Relaxed structures: LaScTiBiO6

Hydrostatic pressure was applied to LaScTiBiO6. The atoms and the lattice relaxed at each pressure.

LaScTiBiO6 (Pm), at 2 GPa, relaxed in PBEsol (VASP):
{"group": "Pm", "cell": {"a": 5.15, "b": 3.49, "c": 7.685, "beta": 90.22}, "sites": [["Bi", "1b", 0.9956, 0.5, 0.9992], ["La", "1b", 0.9891, 0.5, 0.5025], ["O", "1a", 0.1613, 0, 0.6879], ["O", "1a", 0.1898, 0, 0.3105], ["O", "1a", 0.4479, 0, 0.0113], ["O", "1a", 0.661, 0, 0.4896], ["O", "1b", 0.6977, 0.5, 0.2246], ["O", "1b", 0.7221, 0.5, 0.7784], ["Sc", "1a", 0.5278, 0, 0.7514], ["Ti", "1a", 0.5236, 0, 0.2446]]}

LaScTiBiO6 (Pm), at 4 GPa, relaxed in PBEsol (VASP):
{"group": "Pm", "cell": {"a": 5.11, "b": 3.47, "c": 7.663, "beta": 90.23}, "sites": [["Bi", "1b", 0.0011, 0.5, 0.9991], ["La", "1b", 0.9903, 0.5, 0.5024], ["O", "1a", 0.1594, 0, 0.6893], ["O", "1a", 0.1869, 0, 0.3093], ["O", "1a", 0.4447, 0, 0.0109], ["O", "1a", 0.6583, 0, 0.4897], ["O", "1b", 0.6985, 0.5, 0.2244], ["O", "1b", 0.7237, 0.5, 0.7787], ["Sc", "1a", 0.5289, 0, 0.7517], ["Ti", "1a", 0.5241, 0, 0.2445]]}

LaScTiBiO6 (Pm), at 6 GPa, relaxed in PBEsol (VASP):
{"group": "Pm", "cell": {"a": 5.072, "b": 3.453, "c": 7.644, "beta": 90.24}, "sites": [["Bi", "1b", 0.0053, 0.5, 0.9992], ["La", "1b", 0.9915, 0.5, 0.5023], ["O", "1a", 0.1576, 0, 0.6905], ["O", "1a", 0.1841, 0, 0.308], ["O", "1a", 0.4428, 0, 0.0106], ["O", "1a", 0.6559, 0, 0.4898], ["O", "1b", 0.6992, 0.5, 0.2244], ["O", "1b", 0.725, 0.5, 0.7788], ["Sc", "1a", 0.5299, 0, 0.7519], ["Ti", "1a", 0.5246, 0, 0.2445]]}
